Relaxed structures: Ag3Ru4

Biaxial strain was applied to Ag3Ru4 in the (0001) plane. Positive strain is tensile. Indices refer to the conventional cell of the ordered crystal (R-3m). On the cubic axes of the simpler crystal in which Ru and Ag aren't told apart, (0001) is of the type {111}. The atoms and the rest of the lattice relaxed, so that the only stress is the imposed one.

Ag3Ru4 (R-3m), relaxed in r2SCAN (VASP):
{"group": "R-3m", "cell": {"a": 2.745, "c": 48.823}, "sites": [["Ag", "3a", 0, 0, 0], ["Ag", "6c", 0, 0, 0.1412], ["Ru", "6c", 0, 0, 0.2831], ["Ru", "6c", 0, 0, 0.4243]]}

Ag3Ru4 (R-3m), relaxed in vdW-DF2 (SIESTA):
{"group": "R-3m", "cell": {"a": 2.851, "c": 50.899}, "sites": [["Ag", "3a", 0, 0, 0], ["Ag", "6c", 0, 0, 0.141], ["Ru", "6c", 0, 0, 0.283], ["Ru", "6c", 0, 0, 0.4241]]}

Ag3Ru4 (R-3m), -2% biaxial strain in the (0001) plane, relaxed in r2SCAN (VASP):
{"group": "R-3m", "cell": {"a": 2.69, "c": 49.491}, "sites": [["Ag", "3a", 0, 0, 0], ["Ag", "6c", 0, 0, 0.1411], ["Ru", "6c", 0, 0, 0.2832], ["Ru", "6c", 0, 0, 0.4243]]}

Ag3Ru4 (R-3m), -2% biaxial strain in the (0001) plane, relaxed in PBEsol (VASP):
{"group": "R-3m", "cell": {"a": 2.67, "c": 48.83}, "sites": [["Ag", "3a", 0, 0, 0], ["Ag", "6c", 0, 0, 0.1412], ["Ru", "6c", 0, 0, 0.2834], ["Ru", "6c", 0, 0, 0.4246]]}

Ag3Ru4 (R-3m), -1% biaxial strain in the (0001) plane, relaxed in r2SCAN (VASP):
{"group": "R-3m", "cell": {"a": 2.718, "c": 49.155}, "sites": [["Ag", "3a", 0, 0, 0], ["Ag", "6c", 0, 0, 0.1411], ["Ru", "6c", 0, 0, 0.2832], ["Ru", "6c", 0, 0, 0.4243]]}

Ag3Ru4 (R-3m), -1% biaxial strain in the (0001) plane, relaxed in PBEsol (VASP):
{"group": "R-3m", "cell": {"a": 2.697, "c": 48.51}, "sites": [["Ag", "3a", 0, 0, 0], ["Ag", "6c", 0, 0, 0.1413], ["Ru", "6c", 0, 0, 0.2834], ["Ru", "6c", 0, 0, 0.4246]]}

Ag3Ru4 (R-3m), +1% biaxial strain in the (0001) plane, relaxed in r2SCAN (VASP):
{"group": "R-3m", "cell": {"a": 2.773, "c": 48.502}, "sites": [["Ag", "3a", 0, 0, 0], ["Ag", "6c", 0, 0, 0.1412], ["Ru", "6c", 0, 0, 0.283], ["Ru", "6c", 0, 0, 0.4243]]}

Ag3Ru4 (R-3m), +1% biaxial strain in the (0001) plane, relaxed in PBEsol (VASP):
{"group": "R-3m", "cell": {"a": 2.752, "c": 47.884}, "sites": [["Ag", "3a", 0, 0, 0], ["Ag", "6c", 0, 0, 0.1414], ["Ru", "6c", 0, 0, 0.2832], ["Ru", "6c", 0, 0, 0.4246]]}

Ag3Ru4 (R-3m), +2% biaxial strain in the (0001) plane, relaxed in r2SCAN (VASP):
{"group": "R-3m", "cell": {"a": 2.8, "c": 48.19}, "sites": [["Ag", "3a", 0, 0, 0], ["Ag", "6c", 0, 0, 0.1413], ["Ru", "6c", 0, 0, 0.283], ["Ru", "6c", 0, 0, 0.4243]]}

Ag3Ru4 (R-3m), +2% biaxial strain in the (0001) plane, relaxed in PBEsol (VASP):
{"group": "R-3m", "cell": {"a": 2.779, "c": 47.582}, "sites": [["Ag", "3a", 0, 0, 0], ["Ag", "6c", 0, 0, 0.1414], ["Ru", "6c", 0, 0, 0.2832], ["Ru", "6c", 0, 0, 0.4246]]}

Ag3Ru4 (R-3m), +2% biaxial strain in the (0001) plane, relaxed in vdW-DF2 (SIESTA):
{"group": "R-3m", "cell": {"a": 2.908, "c": 50.243}, "sites": [["Ag", "3a", 0, 0, 0], ["Ag", "6c", 0, 0, 0.1411], ["Ru", "6c", 0, 0, 0.2829], ["Ru", "6c", 0, 0, 0.4241]]}

Ag3Ru4 (R-3m), +2% biaxial strain in the (0001) plane, other dimensions held, relaxed in r2SCAN (VASP):
{"group": "R-3m", "cell": {"a": 2.8, "c": 48.824}, "sites": [["Ag", "3a", 0, 0, 0], ["Ag", "6c", 0, 0, 0.141], ["Ru", "6c", 0, 0, 0.2829], ["Ru", "6c", 0, 0, 0.424]]}

Ag3Ru4 (R-3m), +2% biaxial strain in the (0001) plane, other dimensions held, relaxed in PBEsol (VASP):
{"group": "R-3m", "cell": {"a": 2.779, "c": 48.19}, "sites": [["Ag", "3a", 0, 0, 0], ["Ag", "6c", 0, 0, 0.1412], ["Ru", "6c", 0, 0, 0.2831], ["Ru", "6c", 0, 0, 0.4244]]}
